Relaxed structures: Ti2CSi

Biaxial strain was applied to Ti2CSi in the (10-10) plane. Positive strain is tensile. Indices refer to the conventional cell of the ordered crystal (R-3m). The atoms and the rest of the lattice relaxed, so that the only stress is the imposed one.

Ti2CSi (R-3m), -0.75% biaxial strain in the (10-10) plane, relaxed in PBEsol:
{"group": "C2/m", "cell": {"a": 5.265, "b": 3.002, "c": 6.613, "beta": 105.2}, "sites": [["C", "2d", 0, 0.5, 0.5], ["Si", "2a", 0, 0, 0], ["Ti", "4i", 0.2272, 0, 0.6819]]}

Ti2CSi (R-3m), +0.75% biaxial strain in the (10-10) plane, relaxed in PBEsol:
{"group": "C2/m", "cell": {"a": 5.213, "b": 3.047, "c": 6.712, "beta": 105.17}, "sites": [["C", "2d", 0, 0.5, 0.5], ["Si", "2a", 0, 0, 0], ["Ti", "4i", 0.2268, 0, 0.6804]]}

Ti2CSi (R-3m), +1.5% biaxial strain in the (10-10) plane, relaxed in PBEsol:
{"group": "C2/m", "cell": {"a": 5.187, "b": 3.07, "c": 6.761, "beta": 105.13}, "sites": [["C", "2d", 0, 0.5, 0.5], ["Si", "2a", 0, 0, 0], ["Ti", "4i", 0.2265, 0, 0.6795]]}

Ti2CSi (R-3m), +1.5% biaxial strain in the (10-10) plane, other dimensions held, relaxed in PBEsol:
{"group": "C2/m", "cell": {"a": 5.239, "b": 3.07, "c": 6.756, "beta": 104.98}, "sites": [["C", "2d", 0, 0.5, 0.5], ["Si", "2a", 0, 0, 0], ["Ti", "4i", 0.2258, 0, 0.6791]]}
